Computed properties of C2H10N2S5 (P21212)

C2H10N2S5 was derived from C2H10N2O5 (P21212) by replacing O by S.

We optimised the atoms and lattice with plane-wave r2SCAN+D3(BJ) in our DFT code, keeping the symmetry. We then ran the hybrid HSE06+D3(BJ) (our DFT code) on the result. For comparison we relaxed it with rVV10 (our DFT code).

Computing times, on virtual CPUs of a shared AMD EPYC server
Method | k-points | One run
r2SCAN+D3(BJ) (our DFT code) | 3×2×5 | 2.3 min on 1 CPU
r2SCAN+D3(BJ) (VASP) | 3×2×5 | not given
rVV10 (our DFT code) | 3×2×5 | 1.7 min on 1 CPU
LAK (VASP) | 3×2×5 | not given
HSE06+D3(BJ) (our DFT code) | 3×2×5 | 3 min on 2 CPUs
One run is the wall time to compute the 38-atom cell from scratch, at fixed geometry with those k-points, plus any analysis of its bands, orbitals and charges, which differs between methods.

The formation energy's elemental references include diamond-cubic C and the S8 molecule.

Property | r2SCAN+D3(BJ) | HSE06+D3(BJ) | rVV10
Band gap (eV) | 1.29 | 2.06 | 0.98
Formation energy (eV/atom) | −0.205 | n/a | −0.205
Volume per atom (Å³) | 13.20 | n/a | 13.40
Harmonic-mean electron mass (m_e) | 1.304 | 1.224 | 1.242
Harmonic-mean hole mass (m_e) | 3.26 | 3.30 | 3.22

In r2SCAN+D3(BJ) the gap is indirect; the valence edge is mainly S p; the conduction edge is mainly S p and C p.

data_C2H10N2S5
_symmetry_space_group_name_H-M 'P21212'
_symmetry_Int_Tables_number 18
_cell_length_a 9.59
_cell_length_b 12.114
_cell_length_c 4.316
_cell_angle_alpha 90
_cell_angle_beta 90
_cell_angle_gamma 90
loop_
_atom_site_label
_atom_site_fract_x
_atom_site_fract_y
_atom_site_fract_z
H1 0.413 0.1531 0.5217
H2 0.4363 0.2527 0.2481
H3 0.343 0.2809 0.5575
H4 0.2794 0.1908 0.2873
H5 0.1047 0.4864 0.0141
C1 0.0725 0.0242 0.1305
N1 0.3675 0.2176 0.4052
S1 0.7964 0.0506 0.2813
S2 0.5981 0.3473 0.0101
S3 0 0.5 0.2271